Relaxed structures: RuIr

Films of RuIr with (110) faces were cut to different thicknesses. Each has the bulk's composition, and bare surfaces. The in-plane lattice was held at the bulk's, and all atoms relaxed.

The (110) surface of RuIr (I41/amd), 5.4 Å film, relaxed in r2SCAN (VASP):
8
Lattice="4.6768 -0.0006 0 -1.5585 4.4095 0 0 0 17.0286" pbc="T T F"
Ru 0 0 6.673
Ir 1.559 2.204 6.684
Ir 2.338 0 7.686
Ru -0.779 2.205 7.699
Ir 0 0 9.342
Ru 1.559 2.204 9.33
Ir -0.779 2.205 10.345
Ru 2.338 0 10.356

The (110) surface of RuIr (I41/amd), 5.4 Å film, relaxed in PBEsol (VASP):
8
Lattice="4.6516 -0.0007 0 -1.5502 4.3857 0 0 0 17.0286" pbc="T T F"
Ru 0 0 6.678
Ir 1.551 2.192 6.683
Ir 2.326 0 7.708
Ru -0.775 2.193 7.723
Ir 0 0 9.321
Ru 1.551 2.192 9.306
Ir -0.775 2.193 10.345
Ru 2.326 0 10.351

The (110) surface of RuIr (I41/amd), 6.7 Å film, relaxed in r2SCAN (VASP):
10
Lattice="4.6768 -0.0006 0 -1.5585 4.4095 0 0 0 18.3714" pbc="T T F"
Ru 0 0 6.61
Ir 1.559 2.204 6.621
Ir 2.338 0 7.733
Ru -0.779 2.205 7.803
Ir 0 0 9.186
Ru 1.559 2.204 9.186
Ru 2.338 0 10.569
Ir -0.779 2.205 10.638
Ru 0 0 11.762
Ir 1.559 2.204 11.751

The (110) surface of RuIr (I41/amd), 6.7 Å film, relaxed in PBEsol (VASP):
10
Lattice="4.6516 -0.0007 0 -1.5502 4.3857 0 0 0 18.3714" pbc="T T F"
Ru 0 0 6.622
Ir 1.551 2.192 6.633
Ir 2.326 0 7.762
Ru -0.775 2.193 7.812
Ir 0 0 9.186
Ru 1.551 2.192 9.186
Ru 2.326 0 10.559
Ir -0.775 2.193 10.609
Ru 0 0 11.749
Ir 1.551 2.192 11.738

The (110) surface of RuIr (I41/amd), 8.1 Å film, relaxed in r2SCAN (VASP):
12
Lattice="4.6768 -0.0006 0 -1.5585 4.4095 0 0 0 19.7143" pbc="T T F"
Ru 0 0 6.615
Ir 1.559 2.204 6.606
Ir 2.338 0 7.806
Ru -0.779 2.205 7.82
Ir 0 0 9.179
Ru 1.559 2.204 9.155
Ir -0.779 2.205 10.536
Ru 2.338 0 10.559
Ru 0 0 11.894
Ir 1.559 2.204 11.908
Ir 2.338 0 13.108
Ru -0.779 2.205 13.099

The (110) surface of RuIr (I41/amd), 8.1 Å film, relaxed in PBEsol (VASP):
12
Lattice="4.6516 -0.0007 0 -1.5502 4.3857 0 0 0 19.7143" pbc="T T F"
Ru 0 0 6.628
Ir 1.551 2.192 6.626
Ir 2.326 0 7.823
Ru -0.775 2.193 7.832
Ir 0 0 9.184
Ru 1.551 2.192 9.17
Ru 2.326 0 10.544
Ir -0.775 2.193 10.53
Ru 0 0 11.883
Ir 1.551 2.192 11.892
Ir 2.326 0 13.088
Ru -0.775 2.193 13.086

The (110) surface of RuIr (I41/amd), 9.4 Å film, relaxed in r2SCAN (VASP):
14
Lattice="4.6768 -0.0006 0 -1.5585 4.4095 0 0 0 21.0572" pbc="T T F"
Ru 0 0 6.601
Ir 1.559 2.204 6.609
Ir 2.338 0 7.781
Ru -0.779 2.205 7.802
Ir 0 0 9.21
Ru 1.559 2.204 9.201
Ru 2.338 0 10.529
Ir -0.779 2.205 10.529
Ir 1.559 2.204 11.848
Ru 0 0 11.856
Ir 2.338 0 13.276
Ru -0.779 2.205 13.255
Ir 0 0 14.449
Ru 1.559 2.204 14.456

The (110) surface of RuIr (I41/amd), 9.4 Å film, relaxed in PBEsol (VASP):
14
Lattice="4.6516 -0.0007 0 -1.5502 4.3857 0 0 0 21.0572" pbc="T T F"
Ru 0 0 6.619
Ir 1.551 2.192 6.628
Ir 2.326 0 7.803
Ru -0.775 2.193 7.818
Ir 0 0 9.213
Ru 1.551 2.192 9.208
Ru 2.326 0 10.529
Ir -0.775 2.193 10.529
Ru 0 0 11.849
Ir 1.551 2.192 11.844
Ru -0.775 2.193 13.239
Ir 2.326 0 13.254
Ir 0 0 14.429
Ru 1.551 2.192 14.438
